Relaxed structures: KNO3

Films of KNO3 with (11-20) faces were cut to different thicknesses. Each has the bulk's composition, and bare surfaces. Indices refer to the conventional cell of the ordered crystal (R3m). The in-plane lattice was held at the bulk's, and all atoms relaxed.

The (11-20) surface of KNO3 (R3m), 5.5 Å film, relaxed in r2SCAN (VASP):
10
Lattice="6.5944 0.1855 0 -1.1604 4.1194 0 0 0 17.9606" pbc="T T F"
O 4.661 2.387 6.829
O -0.166 3.207 7.639
N 5.565 2.481 7.703
K 2.491 4.013 7.65
O 5.578 1.666 8.675
O 2.281 1.573 9.286
N 2.268 2.388 10.257
O 3.132 3.3 10.321
K -0.807 3.92 10.31
O 1.364 2.294 11.131

The (11-20) surface of KNO3 (R3m), 5.5 Å film, relaxed in PBE (VASP):
10
Lattice="7.0471 -0.0001 0 -1.3601 4.2648 0 0 0 17.9606" pbc="T T F"
O 4.93 2.313 6.82
O -0.282 3.284 7.566
N 5.881 2.382 7.657
K 2.542 4.075 7.706
O 5.921 1.549 8.629
O 2.398 1.549 9.332
N 2.357 2.382 10.304
K -0.981 4.075 10.254
O 3.241 3.284 10.395
O 1.406 2.313 11.141

The (11-20) surface of KNO3 (R3m), 8.3 Å film, relaxed in r2SCAN (VASP):
15
Lattice="6.5944 0.1855 0 -1.1604 4.1194 0 0 0 20.7216" pbc="T T F"
O 4.563 2.431 6.844
O -0.266 3.268 7.639
N 5.464 2.545 7.72
K 2.401 4.031 7.655
O 5.472 1.752 8.71
O 2.238 1.667 9.27
N 2.533 2.225 10.361
O 3.081 3.362 10.361
K -0.859 4.006 10.361
O 2.238 1.667 11.452
O 5.472 1.752 12.012
N 5.464 2.545 13.002
O -0.266 3.268 13.083
K 2.401 4.031 13.066
O 4.563 2.431 13.878

The (11-20) surface of KNO3 (R3m), 8.3 Å film, relaxed in PBE (VASP):
15
Lattice="7.0471 -0.0001 0 -1.3601 4.2648 0 0 0 20.7216" pbc="T T F"
O 4.806 2.408 6.847
O -0.396 3.363 7.591
N 5.762 2.468 7.682
K 2.472 4.059 7.661
O 5.802 1.627 8.646
O 2.37 1.61 9.262
N 2.668 2.171 10.361
O 3.223 3.314 10.361
K -1.119 4.255 10.361
O 2.37 1.61 11.46
O 5.802 1.627 12.076
N 5.762 2.468 13.039
O -0.396 3.363 13.13
K 2.472 4.059 13.061
O 4.806 2.408 13.874

The (11-20) surface of KNO3 (R3m), 11.0 Å film, relaxed in r2SCAN (VASP):
20
Lattice="6.5944 0.1855 0 -1.1604 4.1194 0 0 0 23.4826" pbc="T T F"
O 4.508 2.45 6.861
N 5.41 2.563 7.737
O -0.319 3.286 7.655
K 2.344 4.059 7.662
O 5.418 1.77 8.727
O 2.171 1.7 9.285
O 3.038 3.403 10.344
N 2.484 2.27 10.365
K -0.888 4.002 10.373
O 2.203 1.726 11.468
O 5.5 1.819 12.015
N 5.781 2.363 13.117
O -0.259 3.311 13.139
K 2.409 4.095 13.109
O 5.468 1.793 14.198
O 2.121 1.677 14.755
N 2.113 2.47 15.745
O 2.978 3.378 15.828
K -0.953 3.966 15.821
O 1.211 2.357 16.621

The (11-20) surface of KNO3 (R3m), 11.0 Å film, relaxed in PBE (VASP):
20
Lattice="7.0471 -0.0001 0 -1.3601 4.2648 0 0 0 23.4826" pbc="T T F"
O 4.746 2.423 6.837
O -0.446 3.379 7.555
N 5.712 2.485 7.66
K 2.405 4.096 7.663
O 5.76 1.649 8.629
O 2.298 1.662 9.286
K -1.144 4.198 10.329
N 2.604 2.239 10.375
O 3.164 3.379 10.355
O 2.313 1.695 11.484
O 5.837 1.695 11.998
N 6.128 2.239 13.107
O -0.36 3.379 13.127
K 2.38 4.198 13.154
O 5.821 1.662 14.197
O 2.237 1.65 14.854
N 2.188 2.485 15.822
K -1.118 4.096 15.82
O 3.077 3.379 15.928
O 1.222 2.423 16.646
